Relaxed structures: TaNBr

Biaxial strain was applied to TaNBr in the (0001) plane. Positive strain is tensile. Indices refer to the conventional cell of the ordered crystal (P-3m1). The atoms and the rest of the lattice relaxed, so that the only stress is the imposed one.

TaNBr (P-3m1), +1.5% biaxial strain in the (0001) plane, relaxed in PBE+D3(BJ) (VASP):
{"group": "P-3m1", "cell": {"a": 3.255, "c": 23.206}, "sites": [["Br", "2d", "1/3", "2/3", 0.4178], ["Br", "2d", "1/3", "2/3", 0.7226], ["N", "2d", "1/3", "2/3", 0.042], ["N", "2d", "1/3", "2/3", 0.8462], ["Ta", "1a", 0, 0, 0], ["Ta", "1b", 0, 0, 0.5], ["Ta", "2c", 0, 0, 0.1877]]}

TaNBr (P-3m1), +3% biaxial strain in the (0001) plane, relaxed in PBE+D3(BJ) (VASP):
{"group": "P-3m1", "cell": {"a": 3.304, "c": 22.948}, "sites": [["Br", "2d", "1/3", "2/3", 0.4179], ["Br", "2d", "1/3", "2/3", 0.7236], ["N", "2d", "1/3", "2/3", 0.0416], ["N", "2d", "1/3", "2/3", 0.8471], ["Ta", "1a", 0, 0, 0], ["Ta", "1b", 0, 0, 0.5], ["Ta", "2c", 0, 0, 0.1853]]}

TaNBr (P-3m1), +4.5% biaxial strain in the (0001) plane, relaxed in PBE+D3(BJ) (VASP):
{"group": "P-3m1", "cell": {"a": 3.352, "c": 22.624}, "sites": [["Br", "2d", "1/3", "2/3", 0.4178], ["Br", "2d", "1/3", "2/3", 0.7249], ["N", "2d", "1/3", "2/3", 0.0414], ["N", "2d", "1/3", "2/3", 0.8487], ["Ta", "1a", 0, 0, 0], ["Ta", "1b", 0, 0, 0.5], ["Ta", "2c", 0, 0, 0.1819]]}

TaNBr (P-3m1), +4.5% biaxial strain in the (0001) plane, other dimensions held, relaxed in PBE+D3(BJ) (VASP):
{"group": "P-3m1", "cell": {"a": 3.352, "c": 23.359}, "sites": [["Br", "2d", "1/3", "2/3", 0.4199], ["Br", "2d", "1/3", "2/3", 0.7266], ["N", "2d", "1/3", "2/3", 0.0401], ["N", "2d", "1/3", "2/3", 0.8471], ["Ta", "1a", 0, 0, 0], ["Ta", "1b", 0, 0, 0.5], ["Ta", "2c", 0, 0, 0.1833]]}
